Relaxed structures: WRu3O8

Biaxial strain was applied to WRu3O8 in the (010) plane. Positive strain is tensile. Indices refer to the conventional cell of the ordered crystal (C2/m). On the tetragonal axes of the simpler crystal in which Ru and W aren't told apart, (010) is of the type {001}. The atoms and the rest of the lattice relaxed, so that the only stress is the imposed one.

WRu3O8 (C2/m), -1.5% biaxial strain in the (010) plane, relaxed in PBEsol (VASP):
{"group": "C2/m", "cell": {"a": 9.338, "b": 5.794, "c": 4.667, "beta": 90.44}, "sites": [["O", "4i", 0.1458, 0.5, 0.2962], ["O", "4i", 0.1479, 0, 0.29], ["O", "8j", 0.102, 0.2391, 0.7948], ["Ru", "2b", 0, 0.5, 0], ["Ru", "4f", 0.25, 0.25, 0.5], ["W", "2a", 0, 0, 0]]}

WRu3O8 (C2/m), -3% biaxial strain in the (010) plane, relaxed in PBEsol (VASP):
{"group": "C2/m", "cell": {"a": 9.196, "b": 5.997, "c": 4.596, "beta": 90.44}, "sites": [["O", "4i", 0.1492, 0.5, 0.3038], ["O", "4i", 0.1518, 0, 0.2963], ["O", "8j", 0.1, 0.2383, 0.7985], ["Ru", "2b", 0, 0.5, 0], ["Ru", "4f", 0.25, 0.25, 0.5], ["W", "2a", 0, 0, 0]]}

WRu3O8 (C2/m), -4.5% biaxial strain in the (010) plane, relaxed in PBEsol (VASP):
{"group": "C2/m", "cell": {"a": 9.053, "b": 6.113, "c": 4.525, "beta": 90.44}, "sites": [["O", "4i", 0.1505, 0.5, 0.3068], ["O", "4i", 0.1538, 0, 0.3002], ["O", "8j", 0.0987, 0.2385, 0.8013], ["Ru", "2b", 0, 0.5, 0], ["Ru", "4f", 0.25, 0.25, 0.5], ["W", "2a", 0, 0, 0]]}

WRu3O8 (C2/m), -4.5% biaxial strain in the (010) plane, other dimensions held, relaxed in PBEsol (VASP) (doubtful: the cells may differ in a second way, such as a distortion that only some of them made, so their differences needn't come from the stated change):
{"group": "C2/m", "cell": {"a": 9.053, "b": 5.643, "c": 4.525, "beta": 90.44}, "sites": [["O", "4i", 0.1616, 0.5, 0.264], ["O", "4i", 0.1707, 0, 0.2436], ["O", "8j", 0.0838, 0.2405, 0.7553], ["Ru", "2b", 0, 0.5, 0], ["Ru", "4f", 0.25, 0.25, 0.5], ["W", "2a", 0, 0, 0]]}
